Monoclinic Na4InFe3O8 from first principles

The starting structure is that of Li4CrFe3O8 (R-3m), with Cr replaced by In, and Li replaced by Na.

VASP relaxed the atoms and the lattice in PBE+U, with PBE PAW potentials (O, Na_pv, Fe_pv, In_d), a 520 eV cutoff, Gaussian smearing of 0.05 eV, U = 5.3 eV on Fe d and 5×5×5 k-points along the computed cell's own vectors. r2SCAN was run once at that geometry, with no U, from the same starting spins. The spins are collinear and spin–orbit coupling is left out, so no moment has an orbital part. An atom's moment is the part within a sphere round it, so the atoms' moments needn't add up to the cell's. In a test, such moments on V to Ni lay typically 0.2 to 0.4 μB from measured ordered moments. In a test, a search of spin orders like the one below ended with antiparallel spins for three in four known antiferromagnets, and with parallel ones for seven in eight ferromagnets.

Computing times, on virtual CPUs of a shared Intel Xeon server
Method | k-points | Work | Runs | Total CPU time
PBE+U (VASP) | 5×5×5 | 1 cell of 16 atoms, relaxed | 5 | 53 min
r2SCAN (VASP) | 5×5×5 | 1 cell of 16 atoms, fixed geometry | 1 | 34 min
A total includes any relaxation, mostly from another method's geometry, and further runs for band edges, spin states, other properties or references, whose cells and meshes can differ.

The relaxed crystal lies within 0.1 Å of the higher symmetry R-3m. In a test of crystals so near a higher symmetry, about one in twenty had stopped over 1 meV per atom short of its minimum. The PBE+U formation energy is against the pure elements, each relaxed by the same method but with no U on Fe. It includes the fitted corrections of Wang et al. (2021) that the Materials Project uses: −0.687 eV for each O and −2.256 eV for each Fe. In a test on known compounds, such values lay typically 0.05 eV per atom from measured enthalpies, and over 0.18 in one case of ten. It doesn't show whether the crystal is stable against other compounds.

Property | Method and value
Net spin moment of the 16-atom cell | PBE+U gives 5.00 μB, r2SCAN gives 5.00 μB
Formation energy | PBE+U gives −1.836 eV/atom
Volume | PBE+U gives 11.50 Å³ per atom

In PBE+U the state given has antiparallel spins that don't cancel, and a gap at the computed k-points. Its spins started with sizes of 5 μB on Fe. The crystal was first relaxed from a start with parallel spins, and one other pattern of signs was then tried at that geometry. That lay 2 meV per atom of Fe below the first state, so it was relaxed in its turn and is the one given. The first had parallel spins, with a net moment of 15.00 μB for this cell. So small a difference leaves the true order open. The relaxation kept the symmetry of the atoms and their starting spins. Any distortions of under 0.02 Å were then averaged out. The crystal started in the space group R-3m and ended in C2/m. That change may belong to this one state at 0 K, and need not be seen in a sample.

The crystal is monoclinic, C2/m (No. 12), with a = 10.829 Å, b = 6.235 Å, c = 6.536 Å, β = 123.5°. These and the sites are of the conventional cell, and the computed one has 16 atoms.

Element | Site | Position | Spin moment in PBE+U (μB) | Spin moment in r2SCAN (μB)
O | 4i | 0.7335, 0, 0.2006 | 0.09 | 0.12
O | 4i | 0.2423, 0, 0.2047 | 0.17 | 0.21
O | 8j | 0.4811, 0.2384, 0.2042 | 0.00 | 0.01
Na | 4f | 1/4, 1/4, 1/2 | 0.01 | 0.01
Na | 2d | 0, 1/2, 1/2 | 0.00 | 0.00
Na | 2c | 0, 0, 1/2 | −0.01 | −0.01
Fe | 4e | 1/4, 1/4, 0 | 4.29 | 4.12
Fe | 2b | 0, 1/2, 0 | −4.28 | −4.11
In | 2a | 0, 0, 0 | 0.00 | 0.00